Relaxed structures: Cd4HgS2Se3

One point defect at a time was put into Cd4HgS2Se3: Se vacancy (next to 3 Cd and 1 Hg); Se vacancy (next to 4 Cd); Se interstitial. The perfect cell has 30 atoms. Its lattice was held, and the atoms relaxed.

Cd4HgS2Se3 (Cm), relaxed in r2SCAN (VASP):
{"group": "Cm", "cell": {"a": 7.405, "b": 4.275, "c": 17.632, "beta": 98.05}, "sites": [["Cd", "2a", 0.0024, 0, 0.007], ["Cd", "2a", 0.1977, 0, 0.5925], ["Cd", "2a", 0.3009, 0.5, 0.4029], ["Cd", "2a", 0.399, 0, 0.1969], ["Hg", "2a", 0.1001, 0.5, 0.8011], ["S", "2a", 0.0511, 0, 0.1531], ["S", "2a", 0.3498, 0.5, 0.5488], ["Se", "2a", 0.1513, 0.5, 0.9537], ["Se", "2a", 0.2481, 0, 0.7448], ["Se", "2a", 0.4497, 0, 0.3492]]}

Cd4HgS2Se3 (Cm), relaxed in PBEsol (VASP):
{"group": "Cm", "cell": {"a": 7.347, "b": 4.242, "c": 17.488, "beta": 98.05}, "sites": [["Cd", "2a", 0.1011, 0.5, 0.8032], ["Cd", "2a", 0.199, 0, 0.597], ["Cd", "2a", 0.3024, 0.5, 0.4079], ["Cd", "2a", 0.4975, 0.5, 0.9927], ["Hg", "2a", 0.3999, 0, 0.199], ["S", "2a", 0.1502, 0, 0.451], ["S", "2a", 0.4489, 0.5, 0.8467], ["Se", "2a", 0.0503, 0.5, 0.6508], ["Se", "2a", 0.2519, 0.5, 0.2553], ["Se", "2a", 0.3488, 0, 0.0464]]}

A neutral Se vacancy (next to 3 Cd and 1 Hg) in Cd4HgS2Se3 (Cm), 30-atom cell, relaxed in r2SCAN (VASP):
29
Lattice="0 -7.4053 0 -6.4132 -3.7027 0 2.1377 -1.2342 -17.4583" pbc="T T T"
Cd -2.29 -8.735 -17.431
Cd 0.007 -4.757 -17.431
Cd -3.952 -5.124 -17.333
S -2.089 -8.624 -14.905
S 0.011 -4.987 -14.905
S -4.278 -4.935 -14.852
Cd -4.232 -9.855 -14.052
Cd 0.006 -2.516 -14.052
Cd -2.13 -6.176 -14.002
Se -4.271 -9.87 -11.41
Se -2.141 -6.169 -11.363
Se -0.001 -2.474 -11.41
Cd -4.291 -7.414 -10.381
Cd 0.013 -7.413 -10.395
Cd -2.138 -3.685 -10.381
S -4.326 -7.424 -7.852
S 0.025 -7.42 -7.863
S -2.147 -3.65 -7.852
Cd -2.148 -8.567 -6.992
Cd -4.234 -4.961 -7.007
Cd -0.068 -4.964 -6.992
Se -4.062 -5.06 -4.36
Se -2.16 -8.34 -4.34
Se -0.27 -5.067 -4.34
Hg -4.297 -9.856 -4.146
Hg -0.026 -2.458 -4.146
Hg -2.243 -6.11 -1.858
Se -4.265 -9.874 -1.054
Se 0.005 -2.477 -1.054

A neutral Se vacancy (next to 3 Cd and 1 Hg) in Cd4HgS2Se3 (Cm), 30-atom cell, relaxed in PBEsol (VASP):
29
Lattice="0 -7.3467 0 -6.3624 -3.6733 0 2.1208 -1.2244 -17.3158" pbc="T T T"
Cd -2.248 -8.637 -17.309
Cd -4.085 -4.988 -17.29
Cd -0.007 -4.755 -17.309
S -2.087 -8.549 -14.793
S -4.268 -4.883 -14.781
S -0.002 -4.939 -14.793
Cd -4.214 -9.779 -13.954
Cd -0.001 -2.481 -13.954
Cd -2.141 -6.111 -13.925
Se -4.237 -9.791 -11.316
Se -2.127 -6.119 -11.285
Se -0.002 -2.455 -11.316
Cd -4.254 -7.352 -10.29
Cd 0.01 -7.352 -10.308
Cd -2.122 -3.66 -10.29
S -4.278 -7.37 -7.769
S 0.037 -7.368 -7.782
S -2.119 -3.63 -7.769
Cd -2.117 -8.51 -6.919
Cd -4.191 -4.927 -6.925
Cd -0.051 -4.932 -6.919
Se -2.12 -8.266 -4.274
Se -0.264 -5.051 -4.274
Se -3.984 -5.046 -4.28
Hg -4.241 -9.793 -4.017
Hg -0.002 -2.451 -4.017
Hg -2.139 -6.112 -1.943
Se -4.244 -9.789 -1.061
Se -0.007 -2.45 -1.061

A neutral Se vacancy (next to 4 Cd) in Cd4HgS2Se3 (Cm), 30-atom cell, relaxed in r2SCAN (VASP):
29
Lattice="0 -7.4053 0 -6.4132 -3.7027 0 2.1377 -1.2342 -17.4583" pbc="T T T"
Cd -2.2 -8.603 -17.275
Cd 2.002 -8.641 -17.22
Cd -0.067 -4.818 -17.22
S -2.243 -8.579 -14.702
S -4.501 -4.91 -14.637
S -0.136 -4.755 -14.637
Cd -4.419 -9.787 -13.982
Cd -2.285 -6.091 -13.982
Cd -0.215 -2.344 -13.48
Se -4.278 -10.041 -11.327
Se -1.995 -6.085 -11.327
Cd -0.091 -7.999 -10.745
Cd -1.669 -3.326 -10.745
Cd -3.842 -7.656 -10.339
S 0.053 -7.53 -8.117
S -2.004 -3.686 -8.117
S -4.2 -7.449 -7.876
Cd 0.025 -5.055 -7.27
Cd -4.16 -4.899 -7.27
Cd -2.011 -8.713 -7.081
Se 0 -4.966 -4.556
Se -4.25 -4.922 -4.556
Se -2.153 -8.631 -4.427
Hg 0.027 -2.484 -3.542
Hg -4.313 -9.901 -3.429
Hg -2.132 -6.125 -3.429
Se -0.058 -2.435 -0.818
Se -4.392 -9.855 -0.749
Se -2.212 -6.079 -0.749

A neutral Se vacancy (next to 4 Cd) in Cd4HgS2Se3 (Cm), 30-atom cell, relaxed in PBEsol (VASP):
29
Lattice="0 -7.3467 0 -6.3624 -3.6733 0 2.1208 -1.2244 -17.3158" pbc="T T T"
Cd 1.986 -8.572 -17.074
Cd -2.177 -8.539 -17.129
Cd -0.067 -4.781 -17.074
S -2.227 -8.51 -14.578
S -4.469 -4.87 -14.512
S -0.138 -4.715 -14.512
Cd -4.386 -9.707 -13.866
Cd -2.27 -6.042 -13.866
Cd -0.217 -2.324 -13.368
Se -4.246 -9.974 -11.233
Se -1.969 -6.029 -11.233
Cd -0.098 -7.941 -10.663
Cd -1.655 -3.291 -10.663
Cd -3.801 -7.601 -10.249
S 0.053 -7.47 -8.058
S -1.987 -3.658 -8.058
S -4.166 -7.39 -7.803
Cd 0.024 -5.015 -7.214
Cd -4.128 -4.859 -7.214
Cd -1.994 -8.644 -7.031
Se -4.219 -4.882 -4.52
Se -0.002 -4.925 -4.52
Se -2.134 -8.564 -4.393
Hg 0.027 -2.465 -3.505
Hg -4.278 -9.818 -3.408
Hg -2.12 -6.08 -3.408
Se -0.054 -2.418 -0.81
Se -4.357 -9.779 -0.748
Se -2.193 -6.031 -0.748

A neutral Se interstitial in Cd4HgS2Se3 (Cm), 30-atom cell, relaxed in r2SCAN (VASP):
31
Lattice="0 -7.4053 0 -6.4132 -3.7027 0 2.1377 -1.2342 -17.4583" pbc="T T T"
Cd -2.482 -8.492 -17.367
Se -2.369 -11.165 -17.287
Cd 0.012 -5.069 -17.148
Cd 1.729 -1.549 -17.111
S -2.264 -8.711 -14.784
S -4.463 -5.115 -14.602
S -0.072 -5.094 -14.617
Cd -4.331 -10.02 -13.984
Cd -2.259 -6.288 -13.966
Cd -0.209 -2.614 -13.948
Se -4.268 -9.969 -11.352
Se -2.179 -6.257 -11.33
Se -0.047 -2.538 -11.327
Cd -4.327 -7.503 -10.473
Cd -0.013 -7.459 -10.473
Cd -2.147 -3.798 -10.422
S -4.282 -7.495 -7.942
S 0.054 -7.458 -7.948
S -2.074 -3.751 -7.907
Cd -2.126 -8.683 -7.289
Cd -4.217 -5.025 -7.293
Cd 0.007 -5.027 -7.101
Se -1.67 -8.18 -4.703
Se -3.942 -4.76 -4.694
Se 0.319 -4.954 -4.481
Hg 0.327 -2.431 -4.217
Hg -3.375 -9.437 -3.457
Hg -1.896 -5.718 -3.303
Se -4.664 -3.54 -1.993
Se -0.303 -2.54 -1.031
Se -2.308 -6.26 -0.756

A neutral Se interstitial in Cd4HgS2Se3 (Cm), 30-atom cell, relaxed in PBEsol (VASP):
31
Lattice="0 -7.3467 0 -6.3624 -3.6733 0 2.1208 -1.2244 -17.3158" pbc="T T T"
Cd -2.455 -8.409 -17.245
Se -2.344 -11.052 -17.138
Cd 0.019 -4.982 -17.033
Cd 1.729 -1.501 -16.973
S -2.24 -8.645 -14.682
S -4.418 -5.075 -14.482
S -0.062 -5.048 -14.516
Cd -4.29 -9.938 -13.881
Cd -2.227 -6.238 -13.868
Cd -0.204 -2.593 -13.842
Se -4.231 -9.886 -11.265
Se -2.158 -6.205 -11.247
Se -0.057 -2.52 -11.235
Cd -4.292 -7.435 -10.392
Cd -0.008 -7.399 -10.388
Cd -2.138 -3.772 -10.32
S -4.253 -7.426 -7.877
S 0.048 -7.39 -7.879
S -2.08 -3.729 -7.82
Cd -2.112 -8.612 -7.246
Cd -4.213 -4.984 -7.194
Cd 0.006 -4.971 -7.046
Se -1.654 -8.128 -4.676
Se -3.923 -4.761 -4.602
Se 0.336 -4.944 -4.443
Hg 0.286 -2.432 -4.066
Hg -3.394 -9.388 -3.485
Hg -1.858 -5.737 -3.278
Se -4.616 -3.566 -1.981
Se -0.282 -2.477 -1.062
Se -2.279 -6.179 -0.742
